Relaxed structures: HgSe

The amount of Si in HgSe was varied, by putting it in place of one Se atom in cells of 54, 24 and 12 atoms. In each cell the atoms and the lattice relaxed.

HgSe (P3221), relaxed in r2SCAN+D3(BJ)-ATM:
{"group": "P3_221", "cell": {"a": 4.342, "c": 9.832}, "sites": [["Hg", "3b", 0, 0.7074, "5/6"], ["Se", "3a", 0, 0.5052, "1/3"]]}

Si substituting for Se in HgSe (P3221), 3.7% Si, relaxed in r2SCAN+D3(BJ):
54
Lattice="6.494 3.733 9.7736 0 7.405 -9.7505 -6.494 3.733 9.7736" pbc="T T T"
Hg -0.614 8.467 -6.491
Se -1.054 5.601 -4.891
Hg 1.296 7.442 -3.186
Se 1.113 5.475 -1.606
Se -1.056 9.176 -1.554
Se 3.283 9.211 -1.608
Hg -0.642 6.275 0.011
Hg 1.522 10.016 0.003
Hg -2.818 9.985 0.171
Se 2.121 7.408 1.628
Se -0.055 3.676 1.681
Se -2.185 7.371 1.673
Si -4.396 11.141 1.651
Se -0.016 11.141 1.651
Se 4.268 11.141 1.651
Hg -2.818 12.298 3.13
Hg -5.04 8.711 3.203
Hg -2.825 4.842 3.31
Hg 1.538 4.81 3.268
Hg -0.626 8.556 3.264
Hg 3.662 8.557 3.265
Hg 1.522 12.267 3.298
Se -3.239 9.392 4.846
Se -3.211 1.934 4.887
Se 1.059 1.932 4.927
Se 3.273 5.628 4.892
Se -5.381 5.67 4.885
Se 1.127 9.345 4.89
Se -1.109 5.637 4.985
Hg 3.504 3.665 6.458
Hg -3.028 7.439 6.526
Hg 1.309 7.439 6.526
Hg 5.651 7.439 6.526
Hg -0.882 11.196 6.478
Hg -0.882 3.682 6.574
Hg 3.504 11.213 6.594
Se -1.109 9.241 8.067
Se 1.059 12.946 8.125
Se -3.239 5.485 8.206
Se 1.127 5.533 8.162
Se 5.44 5.544 8.169
Se 3.273 9.25 8.16
Hg -2.825 10.036 9.742
Hg -5.04 6.167 9.849
Hg -0.626 6.322 9.788
Hg 3.662 6.321 9.787
Hg 1.538 10.068 9.784
Hg -0.614 13.816 9.793
Se -2.185 7.507 11.379
Se 2.121 7.47 11.424
Se -0.055 11.202 11.371
Hg -0.642 8.603 13.041
Se -1.056 5.702 14.607
Hg 1.296 7.436 16.238

Si substituting for Se in HgSe (P3221), 3.7% Si, relaxed in rVV10:
54
Lattice="6.578 3.7807 9.9582 0 7.5229 -9.9436 -6.578 3.7807 9.9582" pbc="T T T"
Hg -0.661 8.642 -6.617
Se -1.049 5.727 -4.98
Hg 1.357 7.559 -3.264
Se 1.15 5.533 -1.644
Se -1.048 9.283 -1.598
Se 3.349 9.317 -1.647
Hg 1.469 2.496 0.047
Hg -0.676 6.343 0.002
Hg 1.514 10.127 -0.007
Hg 5.917 10.188 0.006
Hg -2.878 10.146 0.148
Se -0.1 3.739 1.699
Se -2.262 7.49 1.695
Se 2.102 7.521 1.659
Si -4.502 11.306 1.674
Se -0.064 11.306 1.674
Se 4.271 11.306 1.674
Hg -2.878 12.466 3.199
Hg 1.522 4.932 3.33
Hg -0.662 8.717 3.325
Hg 3.684 8.72 3.329
Hg -5.109 8.811 3.286
Hg -2.878 4.95 3.354
Hg 1.514 12.485 3.354
Se -3.249 9.563 4.936
Se -3.229 1.991 4.979
Se 1.103 1.994 5.005
Se 3.334 5.746 4.983
Se -5.428 5.775 4.977
Se 1.158 9.518 4.982
Se -1.085 5.743 5.057
Hg 3.592 3.721 6.583
Hg -3.01 7.544 6.645
Hg 1.368 7.544 6.645
Hg 5.761 7.544 6.645
Hg -0.834 11.365 6.611
Hg -0.834 3.723 6.679
Hg 3.592 11.368 6.707
Se -1.085 9.345 8.233
Se 1.158 5.57 8.308
Se 5.529 5.581 8.312
Se 3.334 9.343 8.308
Se 1.103 13.094 8.285
Se -3.249 5.526 8.354
Hg -2.878 10.139 9.937
Hg -0.662 6.371 9.966
Hg 3.684 6.368 9.962
Hg 1.522 10.157 9.96
Se -2.262 7.599 11.596
Se 2.102 7.568 11.632
Se -0.1 11.349 11.592
Hg -0.676 8.746 13.289
Se -1.048 5.805 14.889
Hg 1.357 7.53 16.555

Si substituting for Se in HgSe (P3221), 3.7% Si, relaxed in r2SCAN+D3(BJ)-ATM:
54
Lattice="6.5348 3.7546 9.7948 0 7.4431 -9.7699 -6.5348 3.7546 9.7948" pbc="T T T"
Hg -0.611 8.496 -6.504
Se -1.069 5.613 -4.902
Hg 1.275 7.484 -3.19
Se 1.109 5.522 -1.609
Se -1.074 9.241 -1.556
Se 3.29 9.274 -1.611
Hg -0.633 6.329 0.015
Hg 1.541 10.09 0.005
Hg 5.924 10.152 0.022
Hg -2.827 10.046 0.181
Se 2.157 7.447 1.632
Se -0.031 3.695 1.684
Se -2.177 7.413 1.679
Si -4.412 11.201 1.656
Se 0.001 11.201 1.656
Se 4.313 11.201 1.656
Hg -2.827 12.357 3.131
Hg -5.056 8.725 3.22
Hg -2.833 4.849 3.322
Hg 1.565 4.816 3.274
Hg -0.613 8.582 3.272
Hg 3.701 8.582 3.27
Hg 1.541 12.313 3.308
Se -3.245 1.931 4.898
Se 1.051 1.929 4.936
Se 3.287 5.641 4.902
Se -5.426 5.683 4.896
Se -3.27 9.429 4.861
Se 1.128 9.379 4.901
Se -1.128 5.653 4.998
Hg 3.504 3.681 6.47
Hg -3.069 7.48 6.541
Hg 1.297 7.48 6.541
Hg 5.663 7.48 6.541
Hg -0.915 11.255 6.491
Hg -0.915 3.704 6.591
Hg 3.504 11.279 6.612
Se -1.128 9.306 8.083
Se 1.051 13.031 8.145
Se -3.27 5.531 8.221
Se 1.128 5.581 8.181
Se 5.466 5.592 8.189
Se 3.287 9.319 8.18
Hg -0.613 6.378 9.81
Hg 3.701 6.378 9.812
Hg -2.833 10.111 9.76
Hg 1.565 10.144 9.808
Hg -5.056 6.235 9.862
Se -2.177 7.546 11.403
Se 2.157 7.512 11.45
Se -0.031 11.264 11.397
Hg -0.633 8.631 13.067
Se -1.074 5.719 14.638
Hg 1.275 7.475 16.272

Si substituting for Se in HgSe (P3221), 8.33% Si, relaxed in r2SCAN+D3(BJ):
24
Lattice="4.3395 -7.3926 -0.0468 4.3395 7.3926 0.0468 0 0.0621 9.6747" pbc="T T T"
Hg 5.882 2.61 0.031
Hg 3.737 -1.181 0.094
Hg 1.409 2.254 0.13
Se 4.286 -3.736 1.61
Si 2.209 0.01 1.612
Se 6.454 0.01 1.612
Se 4.286 3.757 1.615
Hg 1.409 -2.233 3.095
Hg 3.737 1.202 3.131
Hg 5.882 -2.589 3.194
Hg 8.019 1.104 3.266
Se 3.284 -1.619 4.723
Se 5.413 -5.411 4.824
Se 5.449 2.015 4.91
Se 3.302 5.577 4.864
Hg 3.513 -3.601 6.335
Hg 1.31 0.041 6.45
Hg 5.589 0.041 6.45
Hg 3.513 3.683 6.564
Se 3.302 -5.494 8.036
Se 5.449 -1.933 7.989
Se 5.413 5.494 8.076
Se 3.284 1.702 8.176
Hg 8.019 -1.021 9.633

Si substituting for Se in HgSe (P3221), 8.33% Si, relaxed in rVV10:
24
Lattice="4.3997 -7.5051 -0.0279 4.3997 7.5051 0.0279 0 0.037 9.8956" pbc="T T T"
Hg 5.942 2.613 0.019
Hg 3.757 -1.184 0.095
Hg 1.443 2.364 0.079
Si 2.164 0.006 1.649
Se 6.501 0.006 1.649
Se 4.311 3.806 1.641
Se 4.311 -3.794 1.658
Hg 1.443 -2.352 3.219
Hg 3.757 1.197 3.204
Hg 5.942 -2.6 3.279
Hg 8.108 1.141 3.344
Se 3.358 -1.645 4.851
Se 5.514 -5.482 4.951
Se 5.543 2.047 5.009
Se 3.36 5.693 4.963
Hg 3.596 -3.68 6.511
Hg 1.351 0.025 6.597
Hg 5.717 0.025 6.597
Hg 3.596 3.73 6.683
Se 3.36 -5.644 8.231
Se 5.543 -1.998 8.185
Se 5.514 5.532 8.243
Se 3.358 1.694 8.343
Hg 8.108 -1.092 9.85

Si substituting for Se in HgSe (P3221), 8.33% Si, relaxed in r2SCAN+D3(BJ)-ATM:
24
Lattice="4.3655 -7.4246 -0.0496 4.3655 7.4246 0.0496 0 0.066 9.6901" pbc="T T T"
Hg 5.933 2.641 0.034
Hg 3.766 -1.178 0.1
Hg 1.435 2.286 0.125
Se 4.334 -3.754 1.612
Si 2.229 0.011 1.615
Se 6.508 0.011 1.615
Se 4.334 3.776 1.618
Hg 1.435 -2.264 3.105
Hg 3.766 1.2 3.13
Hg 5.933 -2.619 3.196
Hg 8.072 1.096 3.272
Se 3.297 -1.631 4.731
Se 5.43 -5.445 4.83
Se 5.47 2.013 4.918
Se 3.316 5.586 4.873
Hg 3.518 -3.611 6.343
Hg 1.293 0.044 6.46
Hg 5.602 0.044 6.46
Hg 3.518 3.699 6.577
Se 3.316 -5.498 8.047
Se 5.47 -1.925 8.002
Se 5.43 5.532 8.09
Se 3.297 1.719 8.189
Hg 8.072 -1.008 9.648

Si substituting for Se in HgSe (P3221), 16.7% Si, relaxed in r2SCAN+D3(BJ):
12
Lattice="2.1709 -3.5668 -0.0424 2.1709 3.5668 0.0424 0 0.2221 19.5162" pbc="T T T"
Hg 1.447 2.302 0.177
Si 2.055 0.019 1.626
Hg 1.447 -2.265 3.076
Se 3.239 -1.275 4.723
Hg 1.419 0.348 6.405
Se 1.116 -1.603 8.031
Hg 3.712 -0.876 9.697
Se 2.131 0.13 11.384
Hg 3.712 1.135 13.072
Se 1.116 1.862 14.738
Hg 1.419 -0.089 16.364
Se 3.239 1.534 18.046

Si substituting for Se in HgSe (P3221), 16.7% Si, relaxed in rVV10:
12
Lattice="2.2078 -3.6656 -0.0448 2.2078 3.6656 0.0448 0 0.2388 19.7624" pbc="T T T"
Hg 1.5 2.392 0.173
Si 2.078 0.02 1.647
Hg 1.5 -2.352 3.12
Se 3.342 -1.296 4.797
Hg 1.458 0.318 6.482
Se 1.137 -1.689 8.148
Hg 3.722 -0.942 9.822
Se 2.097 0.139 11.528
Hg 3.722 1.22 13.234
Se 1.137 1.968 14.908
Hg 1.458 -0.039 16.574
Se 3.342 1.575 18.259

Si substituting for Se in HgSe (P3221), 16.7% Si, relaxed in r2SCAN+D3(BJ)-ATM:
12
Lattice="2.1853 -3.579 -0.0435 2.1853 3.579 0.0435 0 0.2287 19.541" pbc="T T T"
Hg 1.458 2.308 0.18
Si 2.087 0.019 1.628
Hg 1.458 -2.27 3.076
Se 3.248 -1.278 4.726
Hg 1.413 0.361 6.411
Se 1.114 -1.588 8.036
Hg 3.751 -0.856 9.708
Se 2.169 0.133 11.399
Hg 3.751 1.123 13.09
Se 1.114 1.855 14.762
Hg 1.413 -0.094 16.387
Se 3.248 1.545 18.072
